Computed properties of Gd3SnO (Pm-3m)

This crystal was modelled from La3SnO (Pm-3m) by replacing La by Gd.

We optimised the atoms and lattice with plane-wave PBEsol in our DFT code, keeping the symmetry. For comparison we relaxed it with the hybrid HSE06 (our DFT code) and LDA+U (VASP; U = 6 eV on Gd f).

Computing times, on virtual CPUs of a shared AMD EPYC server
Method | k-points | One run
PBEsol (our DFT code) | 7×7×7 | 38 s on 1 CPU
LDA+U (VASP) | 7×7×7 | not given
r2SCAN (our DFT code) | 7×7×7 | 19 s on 1 CPU
HSE06 (our DFT code) | 6×6×6 | 42 s on 8 CPUs
One run is the wall time to compute the 5-atom cell from scratch, at fixed geometry with those k-points, plus any analysis of its bands, orbitals and charges, which differs between methods.

PBEsol: This metal's shear constants change too much with the k-mesh or smearing to give. PBEsol: Without U the 4f levels lie too near the Fermi level. HSE06: An open 4f shell can settle in one of several states, which need not be the lowest. LDA+U: An open 4f shell can settle in one of several states. HSE06 tends to make a metal's bands too wide and its moments too large, so a GGA is often nearer to measurement. Bulk Gd3SnO was computed with parallel spins. At its relaxed geometry under PBEsol, the lower of two antiparallel starts ends about 45 meV per magnetic atom lower, so the moment, gap and stability given are not the ground state's.

Method | Formation energy (eV/atom) | Spin moment per atom (μB) | Volume per atom (Å³) | Bulk modulus (GPa)
PBEsol | −1.588 | 4.29 | 21.63 | 85
HSE06 | −1.473 | 4.74 | 22.91 | 80
LDA+U | n/a | 4.45 | 21.24 | n/a

It has no band gap in PBEsol, and the states at the Fermi level are mainly Gd f and Gd d. It has none in HSE06 either.

At 0 K, PBEsol finds no imaginary vibration at the zone centre, though the machine-learned potential SevenNet-0 finds it unstable, with imaginary vibration at the zone centre (down to 97i cm⁻¹).

data_Gd3SnO
_symmetry_space_group_name_H-M 'Pm-3m'
_symmetry_Int_Tables_number 221
_cell_length_a 4.764
_cell_length_b 4.764
_cell_length_c 4.764
_cell_angle_alpha 90
_cell_angle_beta 90
_cell_angle_gamma 90
loop_
_atom_site_label
_atom_site_fract_x
_atom_site_fract_y
_atom_site_fract_z
O1 0.5 0.5 0.5
Sn1 0 0 0
Gd1 0 0.5 0.5